Relaxed structures: Ba2NiO4

Films of Ba2NiO4 with (001) faces were cut to different thicknesses. Each has the bulk's composition, and bare surfaces. Indices refer to the conventional cell of the ordered crystal (I4/mmm). The in-plane lattice was held at the bulk's, and all atoms relaxed.

The (001) surface of Ba2NiO4 (I4/mmm), 6.4 Å film, relaxed in r2SCAN:
7
Lattice="3.9455 0 0 0 3.9455 0 0 0 16.7696" pbc="T T F"
O 1.973 1.973 6.513
Ba 0 0 6.551
O 1.973 0 8.385
O 0 1.973 8.385
Ni 1.973 1.973 8.385
Ba 0 0 10.218
O 1.973 1.973 10.256

The (001) surface of Ba2NiO4 (I4/mmm), 6.4 Å film, relaxed in PBEsol:
7
Lattice="3.9187 0 0 0 3.9187 0 0 0 16.7696" pbc="T T F"
O 1.959 1.959 6.517
Ba 0 0 6.574
O 1.959 0 8.385
O 0 1.959 8.385
Ni 1.959 1.959 8.385
Ba 0 0 10.196
O 1.959 1.959 10.252

The (001) surface of Ba2NiO4 (I4/mmm), 6.4 Å film, relaxed in r2SCAN+rVV10:
7
Lattice="3.9278 0 0 0 3.9278 0 0 0 16.7696" pbc="T T F"
O 1.964 1.964 6.513
Ba 0 0 6.55
O 1.964 0 8.385
O 0 1.964 8.385
Ni 1.964 1.964 8.385
Ba 0 0 10.219
O 1.964 1.964 10.257

The (001) surface of Ba2NiO4 (I4/mmm), 12.9 Å film, relaxed in r2SCAN:
14
Lattice="3.9455 0 0 0 3.9455 0 0 0 23.2004" pbc="T T F"
Ba 0 0 6.508
O 1.973 1.973 6.473
O 1.973 0 8.324
O 0 1.973 8.324
Ni 1.973 1.973 8.343
Ba 0 0 10.182
O 1.973 1.973 10.232
O 0 0 12.968
Ba 1.973 1.973 13.019
Ni 0 0 14.858
O 1.973 0 14.877
O 0 1.973 14.877
O 0 0 16.727
Ba 1.973 1.973 16.692

The (001) surface of Ba2NiO4 (I4/mmm), 12.9 Å film, relaxed in PBEsol:
14
Lattice="3.9187 0 0 0 3.9187 0 0 0 23.2004" pbc="T T F"
O 1.959 1.959 6.519
Ba 0 0 6.571
O 1.959 0 8.362
O 0 1.959 8.362
Ni 1.959 1.959 8.384
Ba 0 0 10.201
O 1.959 1.959 10.269
O 0 0 12.931
Ba 1.959 1.959 12.999
Ni 0 0 14.816
O 1.959 0 14.838
O 0 1.959 14.838
Ba 1.959 1.959 16.629
O 0 0 16.681

The (001) surface of Ba2NiO4 (I4/mmm), 12.9 Å film, relaxed in r2SCAN+rVV10:
14
Lattice="3.9278 0 0 0 3.9278 0 0 0 23.2004" pbc="T T F"
Ba 0 0 6.524
O 1.964 1.964 6.489
O 1.964 0 8.341
O 0 1.964 8.341
Ni 1.964 1.964 8.36
Ba 0 0 10.198
O 1.964 1.964 10.246
O 0 0 12.954
Ba 1.964 1.964 13.002
Ni 0 0 14.841
O 1.964 0 14.86
O 0 1.964 14.86
O 0 0 16.711
Ba 1.964 1.964 16.677

The (001) surface of Ba2NiO4 (I4/mmm), 19.3 Å film, relaxed in r2SCAN:
21
Lattice="3.9455 0 0 0 3.9455 0 0 0 29.6312" pbc="T T F"
O 1.973 1.973 6.432
Ba 0 0 6.469
O 1.973 0 8.284
O 0 1.973 8.284
Ni 1.973 1.973 8.301
Ba 0 0 10.144
O 1.973 1.973 10.189
O 0 0 12.927
Ba 1.973 1.973 12.977
Ni 0 0 14.816
O 1.973 0 14.816
O 0 1.973 14.816
O 0 0 16.705
Ba 1.973 1.973 16.654
O 1.973 1.973 19.442
Ba 0 0 19.487
O 1.973 0 21.347
O 0 1.973 21.347
Ni 1.973 1.973 21.33
Ba 0 0 23.162
O 1.973 1.973 23.199

The (001) surface of Ba2NiO4 (I4/mmm), 19.3 Å film, relaxed in PBEsol:
21
Lattice="3.9187 0 0 0 3.9187 0 0 0 29.6312" pbc="T T F"
O 1.959 1.959 6.518
Ba 0 0 6.571
O 1.959 0 8.363
O 0 1.959 8.363
Ni 1.959 1.959 8.383
Ba 0 0 10.203
O 1.959 1.959 10.266
O 0 0 12.93
Ba 1.959 1.959 12.999
Ni 0 0 14.816
O 1.959 0 14.816
O 0 1.959 14.816
Ba 1.959 1.959 16.632
O 0 0 16.701
Ba 0 0 19.428
O 1.959 1.959 19.365
Ni 1.959 1.959 21.248
O 1.959 0 21.269
O 0 1.959 21.269
Ba 0 0 23.06
O 1.959 1.959 23.113

The (001) surface of Ba2NiO4 (I4/mmm), 19.3 Å film, relaxed in r2SCAN+rVV10:
21
Lattice="3.9278 0 0 0 3.9278 0 0 0 29.6312" pbc="T T F"
Ba 0 0 6.501
O 1.964 1.964 6.465
O 1.964 0 8.318
O 0 1.964 8.318
Ni 1.964 1.964 8.336
Ba 0 0 10.178
O 1.964 1.964 10.22
O 0 0 12.928
Ba 1.964 1.964 12.978
Ni 0 0 14.816
O 1.964 0 14.816
O 0 1.964 14.816
O 0 0 16.703
Ba 1.964 1.964 16.653
O 1.964 1.964 19.411
Ba 0 0 19.454
O 1.964 0 21.313
O 0 1.964 21.313
Ni 1.964 1.964 21.295
Ba 0 0 23.13
O 1.964 1.964 23.166
